Computed properties of HfZr2N4 (Cm)

This crystal was derived from Hf3N4 (C2/m) by replacing 66.7% of the Hf by Zr in an ordered pattern.

The geometry is from r2SCAN (our DFT code, 500 eV cutoff) under symmetry constraints. Single-point runs followed with the hybrid HSE06 (our DFT code) and the hybrid DSH+SOC (our DFT code). Values from PBEsol (our DFT code) follow a separate relaxation.

Computing times, on virtual CPUs of a shared AMD EPYC server
Method | k-points | One run
r2SCAN (our DFT code) | 9×9×5 | 97 s on 1 CPU
PBEsol (our DFT code) | 9×9×5 | 50 s on 1 CPU
HSE06 (our DFT code) | 5×5×3 | 47 s on 1 CPU
DSH+SOC (our DFT code) | 5×5×3 | 5.9 min on 2 CPUs
RPA@r2SCAN (VASP) | n/a | not given
One run is the wall time to compute the 7-atom cell from scratch, at fixed geometry with those k-points, plus any analysis of its bands, orbitals and charges, which differs between methods. One run of DSH+SOC (our DFT code) leaves out the run for its permittivity. The RPA's time for a cell covers about twenty starts of its program, on the primitive cell and several k-meshes, which count as one run.

DSH is the doubly screened hybrid on PBE, with full exact exchange at short range, a share 1/ε∞ at long range, and a range that follows from the valence electrons' density. By the cell's electronic permittivity in r2SCAN, 1/ε∞ is 11.1%.

The crystal is monoclinic (Cm). Its primitive cell in fractional coordinates:
a, b, c = 5.579, 5.579, 5.666 Å; α, β, γ = 104.9°, 104.9°, 33.66°
N 0.1554 0.1554 0.3417
N 0.843 0.843 0.6614
N 0.3791 0.3791 0.1063
N 0.6204 0.6204 0.8884
Zr 0.0006 0.0006 0.9987
Zr 0.773 0.773 0.2751
Hf 0.2284 0.2284 0.7285

Hf has 6 N at 2.12 to 2.31 Å; Zr has 6 N at 2.11 to 2.35 Å.

Property | Method and value
Band gap (eV) | r2SCAN gives 1.21, HSE06 gives 1.78, PBEsol gives 0.83, DSH+SOC gives 1.92
Formation energy (eV/atom) | r2SCAN gives −1.822, PBEsol gives −1.691
Volume per atom (Å³) | r2SCAN gives 13.45, PBEsol gives 13.21
Bulk modulus (GPa) | PBEsol gives 199
Harmonic-mean electron mass (m_e) | r2SCAN gives 0.627, PBEsol gives 0.674
Shear modulus (GPa) | PBEsol gives 119
Debye temperature from elasticity (K) | PBEsol gives 558

In r2SCAN the gap is nearly direct; the valence edge is mainly N p; the conduction edge is mainly Zr d and N p.

At 0 K, r2SCAN finds no imaginary vibration at the zone centre. The RPA's numerical error is about 5 meV per atom in a crystal with a clear gap and 15 in one without, or at times three times that, so it doesn't resolve smaller differences. Between two structures, the frozen 4f shell of Hf can add up to 5 meV per atom for each 1% by which their volumes differ. In RPA@r2SCAN (VASP), at the r2SCAN geometry, this crystal's formation energy from the elements is −1.661 eV/atom, and its energy of mixing from Hf3N4 and Zr3N4 in the C2/m structure is 2.5 meV/atom.